Crystal record: RhCuAl (P3m1)

RhCuAl was derived from CoCuAl (P3m1; itself made from Cu by substitution) by replacing Co by Rh.

Method
Quantum ESPRESSO relaxed the cell in PBEsol, with GBRV 1.5 ultrasoft PBEsol pseudopotentials, cutoffs of 45 Ry for the orbitals and 360 Ry for the density, and Gaussian smearing of 0.1 eV. A copy was also relaxed with the machine-learned potential PET-OMat-S and PBE (VASP).

Computing times, on virtual CPUs of a shared server
Method | k-points | One run
PBEsol (Quantum ESPRESSO) | 16×16×6 | 2.1 min on 1 CPU
PBE (VASP) | 16×16×6 | not given
r2SCAN (VASP) | 16×16×6 | not given
PET-OMat-S | n/a | under 1 s on 1 CPU
One run is the wall time to compute the 3-atom cell from scratch, at fixed geometry with those k-points, plus any analysis of its bands, orbitals and charges, which differs between methods.

The density of states is a broadened average over interpolated bands, and can be 20% or more from the value at the Fermi level itself. The Fermi velocity is from interpolated bands, which at times puts it 10 to 20% too low.

Structure
Trigonal, P3m1 (No. 156), with a = 2.750 Å, c = 6.051 Å
Al 1a (0, 0, 0.998)
Rh 1c (2/3, 1/3, 0.676)
Cu 1b (1/3, 2/3, 0.326)

Properties
Property | PBEsol | PET-OMat-S | PBE
Formation energy (eV/atom) | −0.265 | −0.290 | −0.277
Volume per atom (Å³) | 13.21 | 13.73 | 13.76
Bulk modulus (GPa) | n/a | 147 | n/a
Density of states at E_F (states/eV per atom) | 0.45 | n/a | 0.47
Mean Fermi velocity (10⁵ m/s) | 5.5 | n/a | 5.4

It has no band gap in PBEsol.

Stability
At 0 K, PET-OMat-S finds no imaginary vibration in a supercell of 12 atoms.